Relaxed structures: HfNb2N

Films of HfNb2N with (100) faces were cut to different thicknesses. Each has the bulk's composition, and bare surfaces. Indices refer to the conventional cell of the ordered crystal (P4/nmm). The in-plane lattice was held at the bulk's, and all atoms relaxed.

The (100) surface of HfNb2N (P4/nmm), 4.9 Å film, relaxed in r2SCAN:
12
Lattice="3.2762 0 0 0 11.2438 0 0 0 16.2444" pbc="T T F"
Nb 0 3.079 6.542
N 0 1.076 6.584
Hf 0 10.231 6.647
Nb 0 6.411 6.696
Hf 1.638 1.234 8.122
Nb 1.638 4.719 8.122
Nb 1.638 8.008 8.122
N 1.638 10.271 8.122
Nb 0 6.411 9.548
Hf 0 10.231 9.598
N 0 1.076 9.661
Nb 0 3.079 9.703

The (100) surface of HfNb2N (P4/nmm), 4.9 Å film, relaxed in PBEsol:
12
Lattice="3.2444 0 0 0 11.2053 0 0 0 16.2444" pbc="T T F"
N 0 1.088 6.582
Nb 0 3.077 6.554
Nb 0 6.373 6.7
Hf 0 10.199 6.653
Hf 1.622 1.214 8.122
Nb 1.622 4.711 8.122
Nb 1.622 7.981 8.122
N 1.622 10.221 8.122
Nb 0 6.373 9.545
Hf 0 10.199 9.591
N 0 1.088 9.662
Nb 0 3.077 9.69

The (100) surface of HfNb2N (P4/nmm), 6.5 Å film, relaxed in r2SCAN:
16
Lattice="3.2762 0 0 0 11.2438 0 0 0 17.8666" pbc="T T F"
Nb 0 3.089 6.405
Nb 0 6.278 6.606
Hf 0 10.274 6.64
N 0 1.128 6.669
Nb 1.638 7.987 7.97
Nb 1.638 4.687 8.145
N 1.638 10.278 8.051
Hf 1.638 1.253 8.209
Nb 0 6.556 9.722
Hf 0 9.99 9.658
N 0 0.966 9.816
Nb 0 3.256 9.896
Hf 1.638 0.97 11.227
N 1.638 10.116 11.197
Nb 1.638 4.966 11.261
Nb 1.638 8.155 11.461

The (100) surface of HfNb2N (P4/nmm), 6.5 Å film, relaxed in PBEsol:
16
Lattice="3.2444 0 0 0 11.2053 0 0 0 17.8666" pbc="T T F"
Nb 0 3.077 6.449
Nb 0 6.307 6.638
Hf 0 10.227 6.649
N 0 1.119 6.657
Nb 1.622 7.973 8.03
Nb 1.622 4.692 8.132
N 1.622 10.214 8.06
Hf 1.622 1.215 8.2
Nb 0 6.513 9.734
Hf 0 9.991 9.667
N 0 0.991 9.807
Nb 0 3.232 9.837
Hf 1.622 0.978 11.217
Nb 1.622 4.898 11.229
N 1.622 10.086 11.21
Nb 1.622 8.128 11.418

The (100) surface of HfNb2N (P4/nmm), 8.1 Å film, relaxed in r2SCAN:
20
Lattice="3.2762 0 0 0 11.2438 0 0 0 19.4888" pbc="T T F"
Nb 0 3.051 6.421
Nb 0 6.401 6.636
N 0 1.072 6.655
Hf 0 10.216 6.721
Nb 1.638 4.742 8.011
Nb 1.638 7.996 8.017
N 1.638 10.278 8.131
Hf 1.638 1.258 8.171
N 0 1.039 9.744
Nb 0 3.264 9.744
Nb 0 6.417 9.744
Hf 0 10.054 9.744
Hf 1.638 1.258 11.317
N 1.638 10.278 11.358
Nb 1.638 4.742 11.478
Nb 1.638 7.996 11.472
N 0 1.072 12.834
Hf 0 10.216 12.768
Nb 0 6.401 12.853
Nb 0 3.051 13.068

The (100) surface of HfNb2N (P4/nmm), 8.1 Å film, relaxed in PBEsol:
20
Lattice="3.2444 0 0 0 11.2053 0 0 0 19.4888" pbc="T T F"
Nb 0 3.06 6.459
N 0 1.078 6.656
Nb 0 6.388 6.673
Hf 0 10.183 6.724
Nb 1.622 4.72 8.031
Nb 1.622 7.976 8.063
N 1.622 10.219 8.135
Hf 1.622 1.226 8.164
N 0 1.056 9.744
Nb 0 3.229 9.744
Nb 0 6.367 9.744
Hf 0 10.07 9.744
Hf 1.622 1.226 11.325
Nb 1.622 7.976 11.426
N 1.622 10.219 11.354
Nb 1.622 4.72 11.458
N 0 1.078 12.833
Nb 0 6.388 12.816
Hf 0 10.183 12.765
Nb 0 3.06 13.03

The (100) surface of HfNb2N (P4/nmm), 9.7 Å film, relaxed in r2SCAN:
24
Lattice="3.2762 0 0 0 11.2438 0 0 0 21.111" pbc="T T F"
Nb 0 3.063 6.436
Nb 0 6.375 6.557
N 0 1.11 6.686
Hf 0 10.257 6.686
Nb 1.638 8.028 7.933
Nb 1.638 4.766 8.016
N 1.638 10.299 8.137
Hf 1.638 1.259 8.228
Nb 0 6.484 9.637
Nb 0 3.282 9.722
Hf 0 10.065 9.712
N 0 1.057 9.8
N 1.638 10.187 11.311
Hf 1.638 1.178 11.399
Nb 1.638 7.962 11.389
Nb 1.638 4.76 11.474
Hf 0 9.985 12.883
N 0 0.944 12.974
Nb 0 6.478 13.095
Nb 0 3.215 13.178
Hf 1.638 0.987 14.425
N 1.638 10.134 14.425
Nb 1.638 4.869 14.554
Nb 1.638 8.18 14.675

The (100) surface of HfNb2N (P4/nmm), 9.7 Å film, relaxed in PBEsol:
24
Lattice="3.2444 0 0 0 11.2053 0 0 0 21.111" pbc="T T F"
Nb 0 3.077 6.486
Nb 0 6.366 6.6
N 0 1.119 6.692
Hf 0 10.225 6.695
Nb 1.622 4.751 8.049
Nb 1.622 8.007 7.992
N 1.622 10.237 8.135
Hf 1.622 1.224 8.222
Nb 0 3.248 9.738
Nb 0 6.443 9.652
Hf 0 10.077 9.71
N 0 1.077 9.801
N 1.622 10.128 11.31
Hf 1.622 1.129 11.401
Nb 1.622 7.957 11.373
Nb 1.622 4.762 11.459
Hf 0 9.981 12.889
N 0 0.969 12.976
Nb 0 3.198 13.119
Nb 0 6.454 13.062
Hf 1.622 0.98 14.416
N 1.622 10.086 14.419
Nb 1.622 4.839 14.511
Nb 1.622 8.128 14.625
